Computed properties of Cu4TiSiSe2Te4 (Cm)

Cu4TiSiSe2Te4 was modelled from Cu2GeSeTe2 (Cmc21) by replacing Ge by Ti, then replacing 50% of the Ti by Si in an ordered pattern.

VASP relaxed the cell in r2SCAN, with PBE PAW potentials (Si, Ti_sv, Cu, Se, Te), a 500 eV cutoff, Gaussian smearing of 0.1 eV. A copy was also relaxed with PBEsol (VASP) and the machine-learned potential MACE-MPA-0.

Computing times, on virtual CPUs of a shared Intel Xeon server
Method | k-points | One run
r2SCAN (VASP) | 6×6×6 | not given
r2SCAN (GPAW) | 6×6×6 | 9.5 min on 8 CPUs
PBEsol (VASP) | 6×6×6 | not given
TASK (VASP) | 6×6×6 | not given
MACE-MPA-0 | n/a | under 1 s on 1 CPU
PBEsol+DMFT (w2dynamics) | 6×6×6 | not given
One run is the wall time to compute the 12-atom cell from scratch, at fixed geometry with those k-points, plus any analysis of its bands, orbitals and charges, which differs between methods. DMFT's k-points and times are for primitive cells, which can have fewer atoms, and one run covers its bands and all the iterations of its loop.

An atom moved by 1.2 Å as the cell relaxed, so its bonds may not be those that it was built with. The cell's proportions changed by 33% as it relaxed. The density of states is a broadened average over interpolated bands, and can be 20% or more from the value at the Fermi level itself.

The crystal is monoclinic (Cm). Its primitive cell in fractional coordinates:
a, b, c = 7.214, 7.214, 6.663 Å; α, β, γ = 83.62°, 96.38°, 57.58°
Cu 0.3191 0.0083 0.0016
Cu 0.7186 0.9649 0.5059
Cu 0.9917 0.6809 0.0016
Cu 0.0351 0.2814 0.5059
Si 0.4332 0.5668 0.5451
Ti 0.5923 0.4077 0.9614
Se 0.2421 0.7579 0.8772
Se 0.6969 0.3031 0.3546
Te 0.3706 0.9517 0.3912
Te 0.6093 0.0572 0.862
Te 0.0483 0.6294 0.3912
Te 0.9428 0.3907 0.862

Method | Formation energy (eV/atom) | Volume per atom (Å³) | Bulk modulus (GPa) | Density of states within 0.4 eV of E_F (states/eV per atom)
r2SCAN | −0.257 | 23.74 | n/a | 0.47
PBEsol | −0.180 | 22.30 | n/a | 0.44
MACE-MPA-0 | −0.233 | 24.58 | 40 | n/a

It has no band gap in r2SCAN, and the states at the Fermi level are mainly Cu d and Te p. Dynamical mean-field theory (PBEsol+DMFT in w2dynamics; U = 3.7 eV and J = 0.57 eV on Ti d; a static U of 3 eV on Se p and 2 eV on Te p) describes the paramagnet at 600 K. Such results depend on U and J, and some true Mott insulators stay metals. The paramagnet is a Fermi liquid. It has a mass enhancement of 1.0 and no large unscreened d moment.

At 0 K, MACE-MPA-0 finds no imaginary vibration in a supercell of 24 atoms.